Relaxed structures: V3Mo5N8

One point defect at a time was put into V3Mo5N8: N vacancy (site 2 of 4); N vacancy (site 3 of 4); Mo vacancy (site 1 of 4). The perfect cell has 32 atoms. Its lattice was held, and the atoms relaxed.

V3Mo5N8 (P2/m), relaxed in r2SCAN:
{"group": "P2/m", "cell": {"a": 4.852, "b": 2.803, "c": 11.106, "beta": 90.05}, "sites": [["Mo", "1c", 0, 0, 0.5], ["Mo", "1e", 0.5, 0.5, 0], ["Mo", "1h", 0.5, 0.5, 0.5], ["Mo", "2m", 0.0001, 0, 0.246], ["N", "2m", 0.3363, 0, 0.1291], ["N", "2m", 0.3387, 0, 0.3657], ["N", "2n", 0.1661, 0.5, 0.8751], ["N", "2n", 0.1717, 0.5, 0.6335], ["V", "1a", 0, 0, 0], ["V", "2n", 0.4989, 0.5, 0.7525]]}

V3Mo5N8 (P2/m), relaxed in PBEsol:
{"group": "P2/m", "cell": {"a": 4.825, "b": 2.788, "c": 11.033, "beta": 90.04}, "sites": [["Mo", "1c", 0, 0, 0.5], ["Mo", "1e", 0.5, 0.5, 0], ["Mo", "1h", 0.5, 0.5, 0.5], ["Mo", "2m", 0.0002, 0, 0.2463], ["N", "2m", 0.3364, 0, 0.1289], ["N", "2m", 0.3388, 0, 0.3664], ["N", "2n", 0.1662, 0.5, 0.8751], ["N", "2n", 0.1717, 0.5, 0.6327], ["V", "1a", 0, 0, 0], ["V", "2n", 0.499, 0.5, 0.7523]]}

A neutral N vacancy (site 2 of 4) in V3Mo5N8 (P2/m), 32-atom cell, relaxed in r2SCAN:
31
Lattice="-4.8523 2.8032 0.002 4.8523 2.8032 -0.002 0.0047 2.8032 -11.1058" pbc="T T T"
Mo -2.399 7.008 -11.103
N -0.811 4.205 -9.732
N -3.219 5.605 -9.67
N 1.633 5.608 -9.672
N -0.799 7.008 -9.713
Mo -0.002 2.808 -8.376
V 2.424 4.205 -8.36
Mo -0.002 5.601 -8.376
V -2.422 4.205 -8.349
N 1.63 2.805 -7.037
N -0.828 4.205 -7.033
N 4.011 4.205 -7.012
N 1.63 5.604 -7.037
Mo -0.019 2.802 -5.557
Mo 2.418 4.205 -5.563
Mo -0.019 5.608 -5.557
Mo -2.404 4.205 -5.523
N -1.652 2.792 -4.06
N -4.021 4.205 -4.082
N -1.652 5.618 -4.06
Mo 0.003 2.798 -2.746
V -2.429 4.205 -2.743
V 2.458 4.205 -2.722
Mo 0.003 5.612 -2.746
N 0.822 1.402 -1.372
N -1.615 2.809 -1.409
N 3.237 2.797 -1.411
N 0.819 4.205 -1.446
V 0.026 2.87 -0.014
Mo 2.386 4.205 -0.01
V 0.026 5.539 -0.014

A neutral N vacancy (site 2 of 4) in V3Mo5N8 (P2/m), 32-atom cell, relaxed in PBEsol:
31
Lattice="-4.8248 2.7884 0.0017 4.8248 2.7884 -0.0017 0.0038 2.7884 -11.0325" pbc="T T T"
Mo -2.401 6.971 -11.029
N -0.802 4.183 -9.666
N -0.795 6.971 -9.655
N -3.199 5.573 -9.611
N 1.625 5.581 -9.612
Mo 0 2.791 -8.318
V -2.408 4.183 -8.292
V 2.412 4.183 -8.302
Mo 0 5.574 -8.318
N 1.623 2.793 -6.98
N -0.823 4.183 -6.972
N 3.987 4.183 -6.96
N 1.623 5.573 -6.98
Mo -0.015 2.78 -5.524
Mo -2.408 4.183 -5.489
Mo 2.414 4.183 -5.524
Mo -0.015 5.586 -5.524
N -4.001 4.183 -4.06
N -1.643 2.78 -4.043
N -1.643 5.585 -4.043
Mo 0.002 2.787 -2.729
V -2.415 4.183 -2.726
V 2.44 4.183 -2.707
Mo 0.002 5.578 -2.729
N 0.813 1.394 -1.371
N -1.607 2.795 -1.405
N 3.217 2.782 -1.407
N 0.817 4.183 -1.427
V 0.013 2.811 -0.012
Mo 2.401 4.183 -0.009
V 0.013 5.554 -0.012

A neutral N vacancy (site 3 of 4) in V3Mo5N8 (P2/m), 32-atom cell, relaxed in r2SCAN:
31
Lattice="-4.8523 2.8032 0.002 4.8523 2.8032 -0.002 0.0047 2.8032 -11.1058" pbc="T T T"
V -0.165 5.588 -11.069
V 4.687 5.624 -11.071
N -0.855 4.205 -9.734
N -3.253 5.611 -9.703
N 1.599 5.602 -9.705
N -0.81 7.008 -9.676
Mo -0.001 2.805 -8.361
V -2.44 4.205 -8.359
V 2.424 4.205 -8.359
Mo -0.001 5.605 -8.361
N 1.654 2.808 -7.06
N 1.654 5.602 -7.06
N -0.828 4.205 -7.021
N 4.029 4.205 -7.008
Mo -2.447 4.205 -5.558
Mo 2.428 4.205 -5.554
Mo 0.062 2.804 -5.534
Mo 0.062 5.606 -5.534
N -1.595 2.816 -4.103
N -3.983 4.205 -4.058
N -1.595 5.594 -4.103
N 0.872 4.205 -4.025
V -2.405 4.205 -2.766
V 2.503 4.205 -2.806
Mo 0.038 2.806 -2.711
Mo 0.038 5.604 -2.711
N -1.632 2.797 -1.457
N 3.221 2.81 -1.459
N 0.789 1.402 -1.309
Mo -2.32 4.205 -0.028
Mo 2.386 4.205 -0.044

A neutral N vacancy (site 3 of 4) in V3Mo5N8 (P2/m), 32-atom cell, relaxed in PBEsol:
31
Lattice="-4.8248 2.7884 0.0017 4.8248 2.7884 -0.0017 0.0038 2.7884 -11.0325" pbc="T T T"
V -0.057 2.847 -11
V -0.057 5.519 -11
N -0.834 4.183 -9.672
N -0.81 6.971 -9.654
N -3.224 5.576 -9.622
N 1.6 5.578 -9.624
Mo -0.003 2.786 -8.308
V -2.424 4.183 -8.296
V 2.412 4.183 -8.297
Mo -0.003 5.579 -8.308
N 1.639 2.792 -6.991
N -0.824 4.183 -6.978
N 4.001 4.183 -6.96
N 1.639 5.573 -6.991
Mo 0.022 2.801 -5.505
Mo -2.402 4.183 -5.519
Mo 2.419 4.183 -5.512
Mo 0.022 5.565 -5.505
N -1.604 2.798 -4.066
N -3.976 4.183 -4.063
N -1.604 5.567 -4.066
N 0.858 4.183 -4.012
V 2.475 4.183 -2.781
Mo 0.019 2.792 -2.709
V -2.402 4.183 -2.745
Mo 0.019 5.573 -2.709
N 0.787 1.394 -1.355
N -1.618 2.79 -1.426
N 3.207 2.787 -1.427
Mo -2.413 4.183 -0.014
Mo 2.394 4.183 -0.026

A neutral Mo vacancy (site 1 of 4) in V3Mo5N8 (P2/m), 32-atom cell, relaxed in r2SCAN:
31
Lattice="-4.8523 2.8032 0.002 4.8523 2.8032 -0.002 0.0047 2.8032 -11.1058" pbc="T T T"
Mo 2.385 4.267 -11.096
V 0.147 5.606 -11.089
Mo 2.385 6.946 -11.096
V 0.089 2.803 -10.813
N -0.771 4.248 -9.842
N -0.771 6.965 -9.842
N -3.171 5.606 -9.728
N 1.656 5.606 -9.6
Mo -0.026 5.606 -8.365
V 2.437 4.155 -8.324
V -2.415 4.254 -8.322
N 1.646 5.606 -7.07
N 1.637 2.803 -6.968
N -0.826 4.217 -7.009
N 4.026 4.193 -7.011
Mo -0.063 2.803 -5.725
Mo -2.427 4.163 -5.567
Mo 2.426 4.247 -5.569
Mo 0.012 5.606 -5.568
N -1.655 2.803 -4.052
N -4.024 4.205 -4.06
N 0.828 4.205 -4.062
N -1.651 5.606 -4.079
Mo -0.011 2.803 -2.753
V -2.448 4.203 -2.752
V 2.404 4.207 -2.754
Mo -0.012 5.606 -2.714
N 3.189 2.803 -1.471
N 0.792 1.398 -1.401
N -1.651 2.803 -1.432
N 0.792 4.208 -1.401

A neutral Mo vacancy (site 1 of 4) in V3Mo5N8 (P2/m), 32-atom cell, relaxed in PBEsol:
31
Lattice="-4.8248 2.7884 0.0017 4.8248 2.7884 -0.0017 0.0038 2.7884 -11.0325" pbc="T T T"
Mo 2.399 4.225 -11.02
V 0.052 5.577 -11.02
Mo 2.399 6.929 -11.02
V 0.052 2.788 -10.809
N -0.785 4.216 -9.728
N -3.179 5.577 -9.667
N -0.785 6.938 -9.728
N 1.633 5.577 -9.561
V 2.426 4.141 -8.283
V -2.398 4.224 -8.281
Mo -0.029 5.577 -8.312
N 1.635 5.577 -7.018
N 1.633 2.788 -6.942
N -0.822 4.193 -6.947
N 4.003 4.173 -6.949
Mo -0.013 2.788 -5.676
Mo -2.416 4.169 -5.532
Mo 2.409 4.196 -5.533
Mo -0.001 5.577 -5.528
N -1.642 2.788 -4.037
N -3.998 4.182 -4.042
N 0.827 4.184 -4.044
N -1.638 5.577 -4.048
Mo -0.004 2.788 -2.739
V -2.426 4.182 -2.734
V 2.399 4.183 -2.736
Mo -0.002 5.577 -2.699
N 0.801 1.394 -1.388
N -1.63 2.788 -1.419
N 3.189 2.788 -1.446
N 0.801 4.183 -1.388
